Computed properties of Ba4HfZrSn2O12 (I4/mmm)

This crystal was built from Ba2ZrTiO6 (P4mm; itself made from BaTiO3 by substitution) by replacing Ti by Sn, then replacing 50% of the Zr by Hf in an ordered pattern.

We optimised the atoms and lattice with plane-wave PBE in VASP, keeping the symmetry. We then ran the hybrid PBE0 (VASP) on the result. For comparison we relaxed it with the machine-learned potential SevenNet-0.

Computing times, on virtual CPUs of a shared server
Method | k-points | One run
PBE (VASP) | 3×3×3 | not given
MS2 (GPAW) | 3×3×3 | 78 min on 8 CPUs
PBE0 (VASP) | 2×2×2 | not given
SevenNet-0 | n/a | under 1 s on 1 CPU
One run is the wall time to compute the 20-atom cell from scratch, at fixed geometry with those k-points, plus any analysis of its bands, orbitals and charges, which differs between methods.

A static permittivity above about 25 can be sensitive to the pseudopotentials for Ba and Hf. Programs then differ by 10 to 40%, and two that agree can share an error.

The crystal is tetragonal (I4/mmm). Its primitive cell in extended XYZ format, in Å:
20
Lattice="0 0 5.9596 0 -5.9596 0 8.3606 2.9798 -2.9798" pbc="T T T"
O 8.06 -1.49 -1.49
O 8.06 1.49 1.49
O 8.06 1.49 -1.49
O 8.06 -1.49 1.49
O 5.971 -2.98 2.98
O 5.985 0 0
O 3.879 -1.497 4.462
O 3.879 -4.462 1.497
O 3.879 -4.462 4.462
O 3.879 -1.497 1.497
O 1.787 -2.98 2.98
O 1.773 0 0
Sn 8.054 -2.98 2.98
Sn 8.065 0 0
Hf 3.879 -2.98 2.98
Zr 3.879 0 0
Ba 5.99 -2.98 0
Ba 5.99 0 2.98
Ba 1.768 -2.98 0
Ba 1.768 0 2.98

Property | Method and value
Band gap (eV) | PBE gives 1.93, PBE0 gives 4.17
Volume per atom (Å³) | PBE gives 14.85, SevenNet-0 gives 14.90
Mean static permittivity | PBE gives 30.9
Bulk modulus (GPa) | PBE gives 145, SevenNet-0 gives 147
Harmonic-mean electron mass (m_e) | PBE gives 0.299
Mean electronic permittivity | PBE gives 4.73

In PBE the gap is nearly direct in this ordered cell; the valence edge is mainly O p.

At 0 K, PBE finds no imaginary vibration at the zone centre.